Magnetic moments of SmTiFe11 (Imm2)

The starting structure is Materials Project mp-1219022.

Method
VASP relaxed the atoms and the lattice in PBE, with PBE PAW potentials (Ti_pv, Fe_pv, Sm_3), a 520 eV cutoff, Gaussian smearing of 0.1 eV and 6×6×6 k-points along the computed cell's own vectors. The spins are collinear and spin–orbit coupling is left out, so no moment has an orbital part. An atom's moment is the part within a sphere round it, so the atoms' moments needn't add up to the cell's. In a test, such moments on V to Ni lay typically 0.2 to 0.4 μB from measured ordered moments. In a test, a search of spin orders like the one below ended with antiparallel spins for three in four known antiferromagnets, and with parallel ones for seven in eight ferromagnets.

Computing times, on virtual CPUs of a shared server
Method | k-points | Work | Runs | Total CPU time
PBE (VASP) | 6×6×6 | 1 cell of 13 atoms, relaxed | 7 | 27 h
A total includes any relaxation, mostly from another method's geometry, and further runs for band edges, spin states, other properties or references, whose cells and meshes can differ.

The 4f electrons of Sm are frozen in the core, as in Sm³⁺, so no computed moment includes theirs. By Hund's rules the free ion has 0.71 μB, from spin and orbit together, and a crystal's field can lower that. The PBE formation energy is against the pure elements, each relaxed by the same method, and has no fitted corrections. In a test on known compounds, such values lay typically 0.05 eV per atom from measured enthalpies, and over 0.18 in one case of ten. It doesn't show whether the crystal is stable against other compounds.

Structure
The crystal is orthorhombic (Imm2). Its 13-atom cell in JSON:
{"lattice_angstrom": [[-2.3516, 4.2584, 4.2663], [2.3516, -4.2584, 4.2663], [2.3516, 4.2584, -4.2663]], "species": ["Ti", "Fe", "Fe", "Fe", "Fe", "Fe", "Fe", "Fe", "Fe", "Fe", "Fe", "Fe", "Sm"], "fractional": [[0.3692, 0.3692, 0.0], [0.4994, 0.9981, 0.0], [0.4994, 0.4994, 0.5013], [0.9981, 0.9981, 0.4987], [0.9981, 0.4994, 0.0], [0.7652, 0.2652, 0.5], [0.2295, 0.7295, 0.5], [0.2239, 0.5007, 0.7231], [0.7776, 0.5007, 0.2769], [0.6455, 0.6455, 0.0], [0.6426, 0.9998, 0.6428], [0.3569, 0.9998, 0.3572], [0.9945, 0.9945, 0.0]]}

Spin moments in μB, without the 4f electrons of Sm, in the same order of atoms:
PBE: −0.84 1.78 1.78 1.78 1.78 2.26 2.06 2.25 2.25 2.18 2.49 2.49 −0.28

Results
Net spin moment of the 13-atom cell, without the 4f electrons of Sm: PBE gives 21.19 μB
Formation energy: PBE gives −0.054 eV/atom
Volume: PBE gives 13.15 Å³ per atom

In PBE the state given has antiparallel spins that don't cancel, and no gap or one of under 0.1 eV. Its spins started with sizes of 3 μB on Fe. The crystal was first relaxed from a start with parallel spins, and two other patterns of signs were then tried at that geometry. The first state is the one given. The nearest other had antiparallel spins that cancel, and lay 29 meV per atom of Fe above it. An order that wasn't tried may lie lower. The relaxation kept the symmetry of the atoms and their starting spins. Any distortions of under 0.02 Å were then averaged out.